Relaxed structures: HfTi3N4

The amount of O in HfTi3N4 was varied, by putting it in place of one N atom (next to 2 Hf and 4 Ti) in cells of 32, 16 and 8 atoms. In each cell the atoms and the lattice relaxed.

O substituting for N (next to 2 Hf and 4 Ti) in HfTi3N4 (C2/m), 6.25% O, relaxed in PBEsol:
32
Lattice="-5.0164 -4.5522 -0.009 -4.1129 1.5166 -5.2092 5.9196 -1.5179 -5.1927" pbc="T T T"
Ti -0.908 -1.51 -9.057
N -2.298 -3.035 -8.449
Ti 1.359 -0.022 -7.805
Ti -3.58 -1.49 -7.747
N -0.016 -4.549 -7.171
N -5.016 -3.023 -7.203
N -0.03 -1.532 -7.175
Ti -1.435 -3.043 -6.634
Ti -1.406 0.005 -6.552
Ti 3.622 -1.521 -6.543
N -2.677 -4.544 -5.874
N -7.71 -3.034 -5.887
N 2.325 -3.036 -5.867
N -2.674 -1.53 -5.856
Hf 0.936 -4.576 -5.21
Hf -4.115 -3.038 -5.204
Hf 0.932 -1.493 -5.225
Hf -4.125 -0.006 -5.216
O -0.511 -3.039 -4.521
N -5.538 -1.518 -4.539
N 4.498 -1.507 -4.524
N -0.521 -0.007 -4.533
Ti -6.825 -3.029 -3.855
Ti -1.885 -4.629 -3.813
Ti -1.875 -1.445 -3.833
N -3.178 -3.037 -3.241
N 1.815 -1.527 -3.223
N -3.196 0.007 -3.229
Ti -4.552 -1.528 -2.603
Ti 0.453 -0.002 -2.61
N -0.92 -1.521 -1.997
Ti -2.303 -3.029 -1.376

O substituting for N (next to 2 Hf and 4 Ti) in HfTi3N4 (C2/m), 12.5% O, relaxed in PBEsol:
16
Lattice="-5.0117 1.5216 -0.0068 -0.0027 6.0776 -0.0025 0.9035 3.0406 -5.2098" pbc="T T T"
N -0.511 3.044 -4.539
O -0.524 6.078 -4.536
Ti -1.876 4.479 -3.828
Ti -1.868 7.683 -3.831
N -3.227 9.116 -3.258
N -3.175 6.083 -3.247
Ti -4.532 4.541 -2.614
Ti -4.492 7.619 -2.56
N -0.907 4.562 -1.997
N -0.921 7.596 -1.984
Ti -2.326 3.04 -1.431
Ti -2.314 6.08 -1.362
N -3.575 1.528 -0.655
N -3.58 4.553 -0.668
Hf -4.983 3.022 -0.014
Hf -5.004 6.096 -0.032

O substituting for N (next to 2 Hf and 4 Ti) in HfTi3N4 (C2/m), 25% O, relaxed in PBEsol:
8
Lattice="0 -3.0355 0 -5.0136 1.5177 -0.0012 0.9104 0 -5.2283" pbc="T T T"
O -0.511 0 -4.551
Ti -1.919 -1.518 -3.808
N -3.211 0 -3.272
Ti -4.482 -1.518 -2.565
N -0.906 -1.518 -1.996
Ti -2.328 0 -1.431
N -3.557 -1.518 -0.646
Hf -4.968 0 -0.036
